TaWO4 (I-4m2)

This crystal was built from NbWO4 (I-4m2; itself made from NbO2 by substitution) by replacing Nb by Ta.

Method
Structure relaxed by r2SCAN in our DFT code. Relaxed separately: PBEsol (our DFT code) and the machine-learned potential PET-MAD-S 1.6.

Computing times, on virtual CPUs of a shared Intel Xeon (Granite Rapids) server
Method | k-points | One run
r2SCAN (our DFT code) | 9×9×9 | 57 s on 1 CPU
r2SCAN (GPAW) | 9×9×9 | not given
PBEsol (our DFT code) | 9×9×9 | 32 s on 1 CPU
MS2 (VASP) | 9×9×9 | not given
PET-MAD-S 1.6 | n/a | under 1 s on 1 CPU
One run is the wall time to compute the 6-atom cell from scratch, at fixed geometry with those k-points, plus any analysis of its bands, orbitals and charges, which differs between methods.

The density of states is a broadened average over interpolated bands, and can be 20% or more from the value at the Fermi level itself.

Properties
Property | r2SCAN | PBEsol | PET-MAD-S 1.6
Formation energy (eV/atom) | −2.351 | −2.268 | n/a
Volume per atom (Å³) | 11.25 | 11.12 | 11.38
Bulk modulus (GPa) | n/a | 225 | n/a
Density of states at E_F (states/eV per atom) | 0.22 | 0.22 | n/a
Shear modulus (GPa) | n/a | 113 | n/a
Highest phonon at Γ (cm⁻¹) | n/a | 625 | 630

It has no band gap in r2SCAN.

Stability
At 0 K, PBEsol finds no imaginary vibration at the zone centre, though PET-MAD-S 1.6 finds it unstable against strain.

Structure
data_TaWO4
_symmetry_space_group_name_H-M 'I-4m2'
_symmetry_Int_Tables_number 119
_cell_length_a 3.983
_cell_length_b 3.983
_cell_length_c 8.504
_cell_angle_alpha 90
_cell_angle_beta 90
_cell_angle_gamma 90
loop_
_atom_site_label
_atom_site_fract_x
_atom_site_fract_y
_atom_site_fract_z
O1 0 0.5 0.0001
O2 0 0 0.2495
Ta1 0 0.5 0.25
W1 0 0 0